Relaxed structures: TaSnS2

One point defect at a time was put into TaSnS2: S vacancy; Sn vacancy; C interstitial. The perfect cell has 32 atoms. Its lattice was held, and the atoms relaxed.

TaSnS2 (P63/mmc), relaxed in PBEsol (Quantum ESPRESSO):
{"group": "P6_3/mmc", "cell": {"a": 3.287, "c": 17.416}, "sites": [["S", "4e", 0, 0, 0.1606], ["Sn", "2a", 0, 0, 0], ["Ta", "2d", "1/3", "2/3", 0.75]]}

A neutral S vacancy in TaSnS2 (P63/mmc), 32-atom cell, relaxed in PBEsol (Quantum ESPRESSO):
{"group": "P3m1", "cell": {"a": 6.574, "c": 17.416}, "sites": [["S", "1a", 0, 0, 0.1596], ["S", "1a", 0, 0, 0.657], ["S", "1a", 0, 0, 0.8378], ["S", "3d", 0.0002, 0.5001, 0.6597], ["S", "3d", 0.0004, 0.5002, 0.3399], ["S", "3d", 0.0071, 0.5036, 0.1637], ["S", "3d", 0.5004, 0.0007, 0.8384], ["Sn", "1a", 0, 0, 0.0004], ["Sn", "1a", 0, 0, 0.4978], ["Sn", "3d", 0.0006, 0.5003, 0.0002], ["Sn", "3d", 0.0013, 0.5007, 0.5007], ["Ta", "1b", "1/3", "2/3", 0.7491], ["Ta", "1c", "2/3", "1/3", 0.2513], ["Ta", "3d", 0.1592, 0.3184, 0.2516], ["Ta", "3d", 0.332, 0.166, 0.7484]]}

A neutral Sn vacancy in TaSnS2 (P63/mmc), 32-atom cell, relaxed in PBEsol (Quantum ESPRESSO):
{"group": "P-3m1", "cell": {"a": 6.574, "c": 17.416}, "sites": [["S", "2c", 0, 0, 0.1579], ["S", "2c", 0, 0, 0.3398], ["S", "6i", 0.0009, 0.5005, 0.3382], ["S", "6i", 0.001, 0.5005, 0.1603], ["Sn", "1b", 0, 0, 0.5], ["Sn", "3e", 0, 0.5, 0], ["Sn", "3f", 0, 0.5, 0.5], ["Ta", "2d", "1/3", "2/3", 0.7505], ["Ta", "6i", 0.1642, 0.3284, 0.2492]]}
